Relaxed structures: RhPd2

A uniaxial stress strained RhPd2 along [100]. Positive strain is tensile. Indices refer to the conventional cell of the ordered crystal (C2/m). On the cubic axes of the simpler crystal in which Rh and Pd aren't told apart, [100] is of the type <211>. The atoms and the rest of the lattice relaxed, so that the only stress is the imposed one.

RhPd2 (C2/m), relaxed in PBE (VASP):
{"group": "C2/m", "cell": {"a": 14.28, "b": 2.774, "c": 4.775, "beta": 109.38}, "sites": [["Pd", "4i", 0.0832, 0.5, 0.7456], ["Pd", "4i", 0.2489, 0.5, 0.2525], ["Rh", "4i", 0.081, 0, 0.2407]]}

RhPd2 (C2/m), -0.75% uniaxial strain along [100], relaxed in PBE (VASP):
{"group": "C2/m", "cell": {"a": 14.173, "b": 2.784, "c": 4.77, "beta": 109.01}, "sites": [["Pd", "4i", 0.0832, 0.5, 0.7453], ["Pd", "4i", 0.2489, 0.5, 0.2526], ["Rh", "4i", 0.081, 0, 0.2404]]}

RhPd2 (C2/m), -1.5% uniaxial strain along [100], relaxed in PBE (VASP):
{"group": "C2/m", "cell": {"a": 14.066, "b": 2.795, "c": 4.765, "beta": 108.62}, "sites": [["Pd", "4i", 0.0833, 0.5, 0.745], ["Pd", "4i", 0.2489, 0.5, 0.2527], ["Rh", "4i", 0.081, 0, 0.24]]}

RhPd2 (C2/m), -2.25% uniaxial strain along [100], relaxed in PBE (VASP):
{"group": "C2/m", "cell": {"a": 13.959, "b": 2.808, "c": 4.758, "beta": 108.23}, "sites": [["Pd", "4i", 0.0833, 0.5, 0.7446], ["Pd", "4i", 0.2489, 0.5, 0.2527], ["Rh", "4i", 0.081, 0, 0.2396]]}

RhPd2 (C2/m), -2.25% uniaxial strain along [100], other dimensions held, relaxed in PBE (VASP):
{"group": "C2/m", "cell": {"a": 13.959, "b": 2.774, "c": 4.763, "beta": 108.98}, "sites": [["Pd", "4i", 0.0833, 0.5, 0.7456], ["Pd", "4i", 0.249, 0.5, 0.2528], ["Rh", "4i", 0.0812, 0, 0.2408]]}
